Relaxed structures: Ta5Mo4

Films of Ta5Mo4 with (110) faces were cut to different thicknesses. Each has the bulk's composition, and bare surfaces. The in-plane lattice was held at the bulk's, and all atoms relaxed.

The (110) surface of Ta5Mo4 (I4/mmm), 6.8 Å film, relaxed in r2SCAN:
9
Lattice="7.0497 0.0022 0 -0.7334 3.1288 0 0 0 17.597" pbc="T T F"
Mo 0 0 6.581
Ta 4.519 1.059 6.587
Ta 1.797 2.072 6.587
Mo 2.265 0.531 8.798
Ta -0.367 1.564 8.798
Mo 4.051 2.6 8.798
Mo 0 0 11.016
Ta 4.519 1.059 11.01
Ta 1.797 2.072 11.01

The (110) surface of Ta5Mo4 (I4/mmm), 6.8 Å film, relaxed in PBEsol:
9
Lattice="6.9992 0 0 -0.7292 3.1106 0 0 0 17.597" pbc="T T F"
Mo 0 0 6.608
Ta 4.48 1.05 6.596
Ta 1.79 2.06 6.596
Mo 2.252 0.528 8.798
Ta -0.365 1.555 8.798
Mo 4.018 2.583 8.798
Mo 0 0 10.989
Ta 4.48 1.05 11.001
Ta 1.79 2.06 11.001

The (110) surface of Ta5Mo4 (I4/mmm), 20.4 Å film, relaxed in r2SCAN:
27
Lattice="7.0497 0.0022 0 -0.7334 3.1288 0 0 0 31.2259" pbc="T T F"
Mo 0 0 6.533
Ta 4.537 1.064 6.552
Ta 1.779 2.067 6.552
Mo 2.261 0.53 8.733
Mo 4.055 2.601 8.733
Ta -0.367 1.564 8.767
Ta 4.503 1.056 10.988
Ta 1.813 2.075 10.988
Mo 0 0 11.066
Mo -0.367 1.564 13.292
Ta 2.175 0.51 13.376
Ta 4.141 2.621 13.376
Ta 0 0 15.613
Mo 4.424 1.037 15.613
Mo 1.892 2.094 15.613
Ta 2.175 0.51 17.849
Ta 4.141 2.621 17.849
Mo -0.367 1.564 17.934
Mo 0 0 20.16
Ta 4.503 1.056 20.238
Ta 1.813 2.075 20.238
Mo 2.261 0.53 22.493
Ta -0.367 1.564 22.459
Mo 4.055 2.601 22.493
Mo 0 0 24.693
Ta 4.537 1.064 24.674
Ta 1.779 2.067 24.674

The (110) surface of Ta5Mo4 (I4/mmm), 20.4 Å film, relaxed in PBEsol:
27
Lattice="6.9992 0 0 -0.7292 3.1106 0 0 0 31.2259" pbc="T T F"
Mo 0 0 6.613
Ta 4.493 1.053 6.604
Ta 1.777 2.057 6.604
Mo 2.245 0.526 8.78
Ta -0.365 1.555 8.814
Mo 4.025 2.584 8.78
Ta 4.464 1.047 11.026
Ta 1.806 2.064 11.026
Mo 0 0 11.093
Mo -0.365 1.555 13.312
Ta 2.166 0.508 13.385
Ta 4.104 2.603 13.385
Ta 0 0 15.613
Mo 4.396 1.031 15.613
Mo 1.874 2.08 15.613
Ta 2.166 0.508 17.84
Ta 4.104 2.603 17.84
Mo -0.365 1.555 17.914
Mo 0 0 20.133
Ta 4.464 1.047 20.2
Ta 1.806 2.064 20.2
Mo 2.245 0.526 22.446
Ta -0.365 1.555 22.412
Mo 4.025 2.584 22.446
Mo 0 0 24.613
Ta 4.493 1.053 24.622
Ta 1.777 2.057 24.622
